Tetragonal YAgOS from first principles

This crystal was derived from ErAgOS (I-4m2; itself made from LiErO2 by substitution) by replacing Er by Y.

Method
The DFT code relaxed the cell in PBE, with the DFT code's soft PAW datasets, plane waves to 420 eV, Gaussian smearing of 0.1 eV. That geometry also served for r2SCAN. A copy was also relaxed with the machine-learned potential SevenNet-0.

Computing times, on virtual CPUs of a shared Intel Xeon (Granite Rapids) server
Method | k-points | One run
PBE | 8×8×8 | 54 s on 2 CPUs
r2SCAN | 8×8×8 | 2.4 min on 1 CPU
SevenNet-0 | n/a | under 1 s on 1 CPU
One run is the wall time to compute the 8-atom cell from scratch, at fixed geometry with those k-points, plus any analysis of its bands, orbitals and charges, which differs between methods.

A machine-learned potential finds that this structure, once disturbed, distorts and gains at least 179 meV per atom. The formation energy's elemental references include the S8 molecule.

Structure
The crystal is tetragonal, I-4m2 (No. 119), with a = 5.221 Å, c = 10.767 Å. Its sites are O 4f (0, 1/2, 0.0396); S 4e (0, 0, 0.2524); Ag 2a (0, 0, 0), 2d (1/2, 0, 1/4); Y 2b (0, 0, 1/2), 2c (0, 1/2, 1/4).

Properties
Property | Method and value
Band gap (eV) | PBE gives 0.00, r2SCAN gives 0.39
Formation energy (eV/atom) | PBE gives −1.525, SevenNet-0 gives −1.532
Volume per atom (Å³) | PBE gives 18.34, SevenNet-0 gives 18.20

It has no band gap in PBE.

Stability
At 0 K, SevenNet-0 finds it unstable, with imaginary vibration at the zone centre (down to 217i cm⁻¹).